Computed properties of Y3In3ZrTe8 (R-3m)

The starting structure is a calculated one from the Alexandria database (agm004686655).

The geometry is from r2SCAN (our DFT code, 500 eV cutoff) under symmetry constraints. Values from PBEsol (our DFT code), the machine-learned potential PET-MAD-S 1.6 and SG4 (VASP) follow a separate relaxation.

Computing times, on virtual CPUs of a shared AMD EPYC server
Method | k-points | One run
r2SCAN (our DFT code) | 4×4×4 | 61 s on 2 CPUs
r2SCAN (VASP) | 4×4×4 | not given
PBEsol (our DFT code) | 4×4×4 | 64 s on 1 CPU
SG4 (VASP) | 4×4×4 | not given
r2SCAN+D3(BJ)-ATM+SOC (our DFT code) | 4×4×4 | 57 s on 6 CPUs
HSE06 (our DFT code) | 2×2×2 | 72 s on 2 CPUs
HSE06 (VASP) | 2×2×2 | not given
PET-MAD-S 1.6 | n/a | under 1 s on 1 CPU
One run is the wall time to compute the 15-atom cell from scratch, at fixed geometry with those k-points, plus any analysis of its bands, orbitals and charges, which differs between methods. Semilocal runs correct the energies, forces and stresses of HSE06 (our DFT code) and HSE06 (VASP) for a coarse k-mesh, and a single run's time leaves them out.

SG4 is a GGA for solids, built on the semiclassical atom's expansion to fourth order.

data_Y3In3ZrTe8
_symmetry_space_group_name_H-M 'R-3m'
_symmetry_Int_Tables_number 166
_cell_length_a 8.663
_cell_length_b 8.663
_cell_length_c 24.172
_cell_angle_alpha 90
_cell_angle_beta 90
_cell_angle_gamma 120
loop_
_atom_site_label
_atom_site_fract_x
_atom_site_fract_y
_atom_site_fract_z
Y1 0 0.5 0.5
Zr1 0 0 0.5
In1 0 0.5 0
Te1 0 0 0.2406
Te2 0.1736 0.3473 0.0948

Y has 6 Te at 3.07 to 3.09 Å; Zr has 6 Te at 2.96 Å; In has 6 Te at 3.35 to 3.36 Å.

Property | Method and value
Formation energy (eV/atom) | r2SCAN gives −1.141, PBEsol gives −0.932, PET-MAD-S 1.6 gives −1.165, SG4 gives −0.900
Bulk modulus (GPa) | PBEsol gives 28, PET-MAD-S 1.6 gives 29, SG4 gives 28
Shear modulus (GPa) | PBEsol gives 22, PET-MAD-S 1.6 gives 21, SG4 gives 23

At 0 K, PBEsol finds no imaginary vibration at the zone centre.